Relaxed structures: Zr5Ge3

The amount of Ga in Zr5Ge3 was varied, by putting it in place of one Ge atom in cells of 32 and 16 atoms. In each cell the atoms and the lattice relaxed.

Zr5Ge3 (P63/mcm), relaxed in PBE (GPAW):
{"group": "P6_3/mcm", "cell": {"a": 8.086, "c": 5.621}, "sites": [["Ge", "6g", 0, 0.3886, 0.75], ["Zr", "4d", "1/3", "2/3", 0], ["Zr", "6g", 0, 0.2535, 0.25]]}

Zr5Ge3 (P63/mcm), relaxed in LDA (CP2K):
{"group": "P6_3/mcm", "cell": {"a": 7.95, "c": 5.507}, "sites": [["Ge", "6g", 0, 0.3883, 0.75], ["Zr", "4d", "1/3", "2/3", 0], ["Zr", "6g", 0, 0.2532, 0.25]]}

Ga substituting for Ge in Zr5Ge3 (P63/mcm), 8.33% Ga, relaxed in PBE (GPAW):
{"group": "Amm2", "cell": {"a": 11.257, "b": 14.011, "c": 8.089}, "sites": [["Ga", "2b", 0.5, 0, 0.3906], ["Ge", "2a", 0, 0, 0.3886], ["Ge", "4c", 0.2522, 0, 0.61], ["Ge", "4d", 0, 0.1943, 0.8058], ["Ge", "4e", 0.5, 0.1943, 0.8057], ["Ge", "8f", 0.2498, 0.194, 0.1944], ["Zr", "2a", 0, 0, 0.7465], ["Zr", "2b", 0.5, 0, 0.7493], ["Zr", "4c", 0.2488, 0, 0.2518], ["Zr", "4d", 0, 0.1268, 0.1267], ["Zr", "4e", 0.5, 0.1262, 0.1263], ["Zr", "8f", 0.1247, 0.1666, 0.5002], ["Zr", "8f", 0.2489, 0.1265, 0.8731], ["Zr", "8f", 0.3746, 0.1675, 0.5003]]}

Ga substituting for Ge in Zr5Ge3 (P63/mcm), 8.33% Ga, relaxed in LDA (CP2K):
{"group": "Amm2", "cell": {"a": 11.03, "b": 13.77, "c": 7.952}, "sites": [["Ga", "2a", 0, 0, 0.3898], ["Ge", "2b", 0.5, 0, 0.3884], ["Ge", "4c", 0.2482, 0, 0.6106], ["Ge", "4d", 0, 0.1941, 0.8058], ["Ge", "4e", 0.5, 0.1941, 0.806], ["Ge", "8f", 0.2502, 0.1939, 0.1942], ["Zr", "2a", 0, 0, 0.7489], ["Zr", "2b", 0.5, 0, 0.7467], ["Zr", "4c", 0.2508, 0, 0.2519], ["Zr", "4d", 0, 0.126, 0.1261], ["Zr", "4e", 0.5, 0.1267, 0.1266], ["Zr", "8f", 0.1253, 0.1673, 0.5002], ["Zr", "8f", 0.251, 0.1263, 0.8733], ["Zr", "8f", 0.3753, 0.1666, 0.5002]]}

Ga substituting for Ge in Zr5Ge3 (P63/mcm), 16.7% Ga, relaxed in PBE (GPAW):
16
Lattice="0 0 5.6381 8.0927 0 0 -4.0463 7.0068 0" pbc="T T T"
Zr 4.051 2.345 0
Zr 0.004 4.662 0
Zr 2.023 0 1.41
Ge 4.928 0 1.41
Zr 7.066 1.769 1.41
Ge 1.574 2.716 1.41
Ge -2.472 4.291 1.41
Zr 3.019 5.238 1.41
Zr 4.051 2.345 2.819
Zr 0.004 4.662 2.819
Ga 3.159 0 4.229
Zr 6.064 0 4.229
Zr 1.021 1.77 4.229
Ge -1.571 2.722 4.229
Ge 2.475 4.285 4.229
Zr -3.025 5.237 4.229

Ga substituting for Ge in Zr5Ge3 (P63/mcm), 16.7% Ga, relaxed in LDA (CP2K):
16
Lattice="0 0 5.5232 7.956 0 0 -3.978 6.8845 0" pbc="T T T"
Zr 3.981 2.302 0
Zr 0.003 4.583 0
Zr 1.994 0 1.381
Ge 4.852 0 1.381
Zr 6.948 1.735 1.381
Ge 1.546 2.667 1.381
Ge -2.432 4.217 1.381
Zr 2.97 5.149 1.381
Zr 3.981 2.302 2.762
Zr 0.003 4.583 2.762
Ga 3.101 0 4.142
Zr 5.959 0 4.142
Zr 1.003 1.736 4.142
Ge -1.544 2.673 4.142
Ge 2.434 4.212 4.142
Zr -2.975 5.149 4.142
